Crystal record: MnAg2Sn2 (Imma)

The starting structure is that of Li2CuSn2 (I41/amd), with Cu replaced by Mn, and Li replaced by Ag.

VASP relaxed the atoms and the lattice in PBE, with PBE PAW potentials (Mn_pv, Ag, Sn_d), a 520 eV cutoff, Gaussian smearing of 0.1 eV and 6×6×2 k-points along the computed cell's own vectors. The spins are collinear and spin–orbit coupling is left out, so no moment has an orbital part. An atom's moment is the part within a sphere round it, so the atoms' moments needn't add up to the cell's. In a test, such moments on V to Ni lay typically 0.2 to 0.4 μB from measured ordered moments. In a test, a search of spin orders like the one below ended with antiparallel spins for three in four known antiferromagnets, and with parallel ones for seven in eight ferromagnets.

Computing times, on virtual CPUs of a shared server
Method | k-points | Work | Runs | Total CPU time
PBE (VASP) | 6×6×2 | 1 cell of 20 atoms, relaxed | 12 | 16 h
A total includes any relaxation, mostly from another method's geometry, and further runs for band edges, spin states, other properties or references, whose cells and meshes can differ.

The relaxed crystal lies within 0.1 Å of the higher symmetry I41/amd. In a test of crystals so near a higher symmetry, about one in twenty had stopped over 1 meV per atom short of its minimum. The PBE formation energy is against the pure elements, each relaxed by the same method, and has no fitted corrections. In a test on known compounds, such values lay typically 0.05 eV per atom from measured enthalpies, and over 0.18 in one case of ten.

The crystal is orthorhombic (Imma). Its 20-atom cell in JSON:
{"lattice_angstrom": [[0.0, -4.5667, 0.0], [-4.549, 0.0, 0.0], [0.0, 0.0, -20.4516]], "species": ["Mn", "Mn", "Mn", "Mn", "Ag", "Ag", "Ag", "Ag", "Ag", "Ag", "Ag", "Ag", "Sn", "Sn", "Sn", "Sn", "Sn", "Sn", "Sn", "Sn"], "fractional": [[0.0, 0.5, 0.2495], [0.0, 0.0, 0.0005], [0.5, 0.0, 0.7495], [0.5, 0.5, 0.5005], [0.0, 0.0, 0.1688], [0.0, 0.5, 0.4193], [0.0, 0.5, 0.0812], [0.5, 0.5, 0.3307], [0.5, 0.5, 0.6688], [0.5, 0.0, 0.9193], [0.5, 0.0, 0.5812], [0.0, 0.0, 0.8307], [0.5, 0.5, 0.1822], [0.5, 0.0, 0.4312], [0.5, 0.0, 0.0678], [0.0, 0.0, 0.3188], [0.0, 0.0, 0.6822], [0.0, 0.5, 0.9312], [0.0, 0.5, 0.5678], [0.5, 0.5, 0.8188]]}

Spin moments in μB, in the same order of atoms:
PBE: 3.24 3.24 −3.24 −3.24 0.01 0.00 0.01 0.00 −0.01 0.00 −0.01 0.00 −0.07 0.07 −0.07 −0.07 0.07 −0.07 0.07 0.07

Net spin moment of the 20-atom cell: PBE gives 0.00 μB
Formation energy: PBE gives 0.153 eV/atom
Volume: PBE gives 21.24 Å³ per atom

In PBE the state given has antiparallel spins that cancel, and no gap or one of under 0.1 eV. Its spins started with sizes of 4 μB on Mn. The cell was doubled to hold this order. The crystal was first relaxed from a start with parallel spins, and two other patterns of signs were then tried at that geometry. The lower lay 5 meV per atom of Mn below the first state, so it was relaxed in its turn and is the one given. The first had parallel spins, with a net moment of 13.35 μB for this cell. So small a difference leaves the true order open. The relaxation kept the symmetry of the atoms and their starting spins. Any distortions of under 0.02 Å were then averaged out. The crystal started in the space group I41/amd and ended in Imma. That change may belong to this one state at 0 K, and need not be seen in a sample.

As the formation energy is positive, the crystal is unstable against its elements in this method.